Relaxed structures: Au2In

In Au2In, every Au atom was replaced by Cu or Ag. Each began in the structure of Au2In, and the atoms and the lattice relaxed within its symmetry.

Au2In (P63/mmc), unstable to distortion according to a learned potential, relaxed in r2SCAN (VASP):
{"group": "P6_3/mmc", "cell": {"a": 4.801, "c": 5.751}, "sites": [["Au", "2a", 0, 0, 0], ["Au", "2d", "1/3", "2/3", 0.75], ["In", "2c", "1/3", "2/3", 0.25]]}

Au2In (P63/mmc), unstable to distortion according to a learned potential, relaxed in rev-vdW-DF2 (VASP):
{"group": "P6_3/mmc", "cell": {"a": 4.811, "c": 5.754}, "sites": [["Au", "2a", 0, 0, 0], ["Au", "2d", "1/3", "2/3", 0.75], ["In", "2c", "1/3", "2/3", 0.25]]}

Cu2In (P63/mmc), unstable to distortion according to a learned potential, relaxed in rev-vdW-DF2 (VASP):
{"group": "P6_3/mmc", "cell": {"a": 4.445, "c": 5.33}, "sites": [["Cu", "2a", 0, 0, 0], ["Cu", "2d", "1/3", "2/3", 0.75], ["In", "2c", "1/3", "2/3", 0.25]]}

Ag2In (P63/mmc), unstable to distortion according to a learned potential, relaxed in r2SCAN (VASP):
{"group": "P6_3/mmc", "cell": {"a": 4.781, "c": 5.789}, "sites": [["Ag", "2a", 0, 0, 0], ["Ag", "2d", "1/3", "2/3", 0.75], ["In", "2c", "1/3", "2/3", 0.25]]}

Ag2In (P63/mmc), unstable to distortion according to a learned potential, relaxed in rev-vdW-DF2 (VASP):
{"group": "P6_3/mmc", "cell": {"a": 4.785, "c": 5.784}, "sites": [["Ag", "2a", 0, 0, 0], ["Ag", "2d", "1/3", "2/3", 0.75], ["In", "2c", "1/3", "2/3", 0.25]]}

Cu2In (P63/mmc), held on the lattice of Au2In, relaxed in r2SCAN (VASP):
{"group": "P6_3/mmc", "cell": {"a": 4.8, "c": 5.751}, "sites": [["Cu", "2a", 0, 0, 0], ["Cu", "2d", "1/3", "2/3", 0.75], ["In", "2c", "1/3", "2/3", 0.25]]}

Cu2In (P63/mmc), held on the lattice of Au2In, relaxed in PBEsol (GPAW):
{"group": "P6_3/mmc", "cell": {"a": 4.757, "c": 5.706}, "sites": [["Cu", "2a", 0, 0, 0], ["Cu", "2d", "1/3", "2/3", 0.75], ["In", "2c", "1/3", "2/3", 0.25]]}

Cu2In (P63/mmc), held on the lattice of Au2In, relaxed in rev-vdW-DF2 (VASP):
{"group": "P6_3/mmc", "cell": {"a": 4.811, "c": 5.754}, "sites": [["Cu", "2a", 0, 0, 0], ["Cu", "2d", "1/3", "2/3", 0.75], ["In", "2c", "1/3", "2/3", 0.25]]}
